Relaxed structures: NiGaO3

Biaxial strain was applied to NiGaO3 in the (11-20) plane. Positive strain is tensile. Indices refer to the conventional cell of the ordered crystal (P63/mmc). The atoms and the rest of the lattice relaxed, so that the only stress is the imposed one.

NiGaO3 (P63/mmc), spin-polarized, relaxed in PBEsol:
{"group": "P6_3/mmc", "cell": {"a": 3.133, "c": 11.592}, "sites": [["Ga", "2c", "1/3", "2/3", 0.25], ["Ni", "2a", 0, 0, 0], ["O", "2b", 0, 0, 0.25], ["O", "4f", "1/3", "2/3", 0.0752]]}

NiGaO3 (P63/mmc), spin-polarized, relaxed in r2SCAN:
{"group": "P6_3/mmc", "cell": {"a": 3.129, "c": 11.682}, "sites": [["Ga", "2c", "1/3", "2/3", 0.25], ["Ni", "2a", 0, 0, 0], ["O", "2b", 0, 0, 0.25], ["O", "4f", "1/3", "2/3", 0.077]]}

NiGaO3 (P63/mmc), spin-polarized, relaxed in HSEsol:
{"group": "P6_3/mmc", "cell": {"a": 3.108, "c": 11.586}, "sites": [["Ga", "2c", "1/3", "2/3", 0.25], ["Ni", "2a", 0, 0, 0], ["O", "2b", 0, 0, 0.25], ["O", "4f", "1/3", "2/3", 0.0767]]}

NiGaO3 (P63/mmc), spin-polarized, relaxed in HSE06:
{"group": "P6_3/mmc", "cell": {"a": 3.137, "c": 11.722}, "sites": [["Ga", "2c", "1/3", "2/3", 0.25], ["Ni", "2a", 0, 0, 0], ["O", "2b", 0, 0, 0.25], ["O", "4f", "1/3", "2/3", 0.0774]]}

NiGaO3 (P63/mmc), -1% biaxial strain in the (11-20) plane, spin-polarized, relaxed in PBEsol:
{"group": "Cmcm", "cell": {"a": 3.169, "b": 5.372, "c": 11.477}, "sites": [["Ga", "4c", 0, 0.3278, 0.75], ["Ni", "4a", 0, 0, 0], ["O", "4c", 0, 0.009, 0.25], ["O", "8f", 0, 0.3311, 0.575]]}

NiGaO3 (P63/mmc), -1% biaxial strain in the (11-20) plane, spin-polarized, relaxed in r2SCAN:
{"group": "Cmcm", "cell": {"a": 3.17, "b": 5.366, "c": 11.565}, "sites": [["Ga", "4c", 0, 0.3246, 0.75], ["Ni", "4a", 0, 0, 0], ["O", "4c", 0, 0.0123, 0.25], ["O", "8f", 0, 0.3286, 0.5768]]}

NiGaO3 (P63/mmc), -1% biaxial strain in the (11-20) plane, spin-polarized, relaxed in HSEsol:
{"group": "Cmcm", "cell": {"a": 3.158, "b": 5.33, "c": 11.47}, "sites": [["Ga", "4c", 0, 0.3077, 0.75], ["Ni", "4a", 0, 0, 0], ["O", "4c", 0, 0.0294, 0.25], ["O", "8f", 0, 0.3135, 0.5771]]}

NiGaO3 (P63/mmc), -1% biaxial strain in the (11-20) plane, spin-polarized, relaxed in HSE06:
{"group": "Cmcm", "cell": {"a": 3.185, "b": 5.38, "c": 11.604}, "sites": [["Ga", "4c", 0, 0.3065, 0.75], ["Ni", "4a", 0, 0, 0], ["O", "4c", 0, 0.0304, 0.25], ["O", "8f", 0, 0.3126, 0.5776]]}

NiGaO3 (P63/mmc), -0.5% biaxial strain in the (11-20) plane, spin-polarized, relaxed in PBEsol:
{"group": "Cmcm", "cell": {"a": 3.151, "b": 5.399, "c": 11.535}, "sites": [["Ga", "4c", 0, 0.3304, 0.75], ["Ni", "4a", 0, 0, 0], ["O", "4c", 0, 0.0046, 0.25], ["O", "8f", 0, 0.3321, 0.5751]]}

NiGaO3 (P63/mmc), -0.5% biaxial strain in the (11-20) plane, spin-polarized, relaxed in r2SCAN:
{"group": "Cmcm", "cell": {"a": 3.151, "b": 5.393, "c": 11.623}, "sites": [["Ga", "4c", 0, 0.328, 0.75], ["Ni", "4a", 0, 0, 0], ["O", "4c", 0, 0.0072, 0.25], ["O", "8f", 0, 0.3302, 0.5769]]}

NiGaO3 (P63/mmc), -0.5% biaxial strain in the (11-20) plane, spin-polarized, relaxed in HSEsol:
{"group": "Cmcm", "cell": {"a": 3.143, "b": 5.357, "c": 11.528}, "sites": [["Ga", "4c", 0, 0.3079, 0.75], ["Ni", "4a", 0, 0, 0], ["O", "4c", 0, 0.0276, 0.25], ["O", "8f", 0, 0.3125, 0.5772]]}

NiGaO3 (P63/mmc), -0.5% biaxial strain in the (11-20) plane, spin-polarized, relaxed in HSE06:
{"group": "Cmcm", "cell": {"a": 3.172, "b": 5.407, "c": 11.663}, "sites": [["Ga", "4c", 0, 0.3068, 0.75], ["Ni", "4a", 0, 0, 0], ["O", "4c", 0, 0.0286, 0.25], ["O", "8f", 0, 0.3118, 0.5778]]}

NiGaO3 (P63/mmc), +0.5% biaxial strain in the (11-20) plane, spin-polarized, relaxed in PBEsol:
{"group": "Cmcm", "cell": {"a": 3.115, "b": 5.454, "c": 11.65}, "sites": [["Ga", "4c", 0, 0.3367, 0.25], ["Ni", "4a", 0, 0, 0], ["O", "4c", 0, 0.0051, 0.25], ["O", "8f", 0, 0.335, 0.0754]]}

NiGaO3 (P63/mmc), +0.5% biaxial strain in the (11-20) plane, spin-polarized, relaxed in r2SCAN:
{"group": "Cmcm", "cell": {"a": 3.085, "b": 5.448, "c": 11.74}, "sites": [["Ga", "4c", 0, 0.3509, 0.25], ["Ni", "4a", 0, 0, 0], ["O", "4c", 0, 0.0204, 0.25], ["O", "8f", 0, 0.3452, 0.0777]]}

NiGaO3 (P63/mmc), +0.5% biaxial strain in the (11-20) plane, spin-polarized, relaxed in HSEsol:
{"group": "Cmcm", "cell": {"a": 3.01, "b": 5.411, "c": 11.644}, "sites": [["Ga", "4c", 0, 0.3663, 0.25], ["Ni", "4a", 0, 0, 0], ["O", "4c", 0, 0.0385, 0.25], ["O", "8f", 0, 0.3582, 0.0781]]}

NiGaO3 (P63/mmc), +0.5% biaxial strain in the (11-20) plane, spin-polarized, relaxed in HSE06:
{"group": "Cmcm", "cell": {"a": 3.033, "b": 5.461, "c": 11.78}, "sites": [["Ga", "4c", 0, 0.3683, 0.25], ["Ni", "4a", 0, 0, 0], ["O", "4c", 0, 0.0407, 0.25], ["O", "8f", 0, 0.3595, 0.0786]]}

NiGaO3 (P63/mmc), +1% biaxial strain in the (11-20) plane, spin-polarized, relaxed in PBEsol:
{"group": "Cmcm", "cell": {"a": 3.095, "b": 5.481, "c": 11.708}, "sites": [["Ga", "4c", 0, 0.3408, 0.25], ["Ni", "4a", 0, 0, 0], ["O", "4c", 0, 0.0108, 0.25], ["O", "8f", 0, 0.3373, 0.0756]]}

NiGaO3 (P63/mmc), +1% biaxial strain in the (11-20) plane, spin-polarized, relaxed in r2SCAN:
{"group": "Cmcm", "cell": {"a": 3.056, "b": 5.475, "c": 11.798}, "sites": [["Ga", "4c", 0, 0.3604, 0.25], ["Ni", "4a", 0, 0, 0], ["O", "4c", 0, 0.0321, 0.25], ["O", "8f", 0, 0.3517, 0.0783]]}

NiGaO3 (P63/mmc), +1% biaxial strain in the (11-20) plane, spin-polarized, relaxed in HSEsol:
{"group": "Cmcm", "cell": {"a": 2.998, "b": 5.438, "c": 11.702}, "sites": [["Ga", "4c", 0, 0.3678, 0.25], ["Ni", "4a", 0, 0, 0], ["O", "4c", 0, 0.0414, 0.25], ["O", "8f", 0, 0.3588, 0.0783]]}

NiGaO3 (P63/mmc), +1% biaxial strain in the (11-20) plane, spin-polarized, relaxed in HSE06:
{"group": "Cmcm", "cell": {"a": 3.021, "b": 5.489, "c": 11.839}, "sites": [["Ga", "4c", 0, 0.3699, 0.25], ["Ni", "4a", 0, 0, 0], ["O", "4c", 0, 0.0436, 0.25], ["O", "8f", 0, 0.3602, 0.0787]]}

NiGaO3 (P63/mmc), +1% biaxial strain in the (11-20) plane, other dimensions held, spin-polarized, relaxed in PBEsol:
{"group": "Cmcm", "cell": {"a": 3.133, "b": 5.481, "c": 11.708}, "sites": [["Ga", "4c", 0, 0.3366, 0.25], ["Ni", "4a", 0, 0, 0], ["O", "4c", 0, 0.0048, 0.25], ["O", "8f", 0, 0.3351, 0.0753]]}

NiGaO3 (P63/mmc), +1% biaxial strain in the (11-20) plane, other dimensions held, spin-polarized, relaxed in r2SCAN:
{"group": "Cmcm", "cell": {"a": 3.13, "b": 5.475, "c": 11.798}, "sites": [["Ga", "4c", 0, 0.3408, 0.25], ["Ni", "4a", 0, 0, 0], ["O", "4c", 0, 0.0089, 0.25], ["O", "8f", 0, 0.3384, 0.0772]]}

NiGaO3 (P63/mmc), +1% biaxial strain in the (11-20) plane, other dimensions held, spin-polarized, relaxed in HSEsol:
{"group": "Cmcm", "cell": {"a": 3.108, "b": 5.438, "c": 11.702}, "sites": [["Ga", "4c", 0, 0.365, 0.25], ["Ni", "4a", 0, 0, 0], ["O", "4c", 0, 0.0328, 0.25], ["O", "8f", 0, 0.3594, 0.0777]]}

NiGaO3 (P63/mmc), +1% biaxial strain in the (11-20) plane, other dimensions held, spin-polarized, relaxed in HSE06:
{"group": "Cmcm", "cell": {"a": 3.138, "b": 5.489, "c": 11.839}, "sites": [["Ga", "4c", 0, 0.367, 0.25], ["Ni", "4a", 0, 0, 0], ["O", "4c", 0, 0.0347, 0.25], ["O", "8f", 0, 0.3604, 0.0782]]}
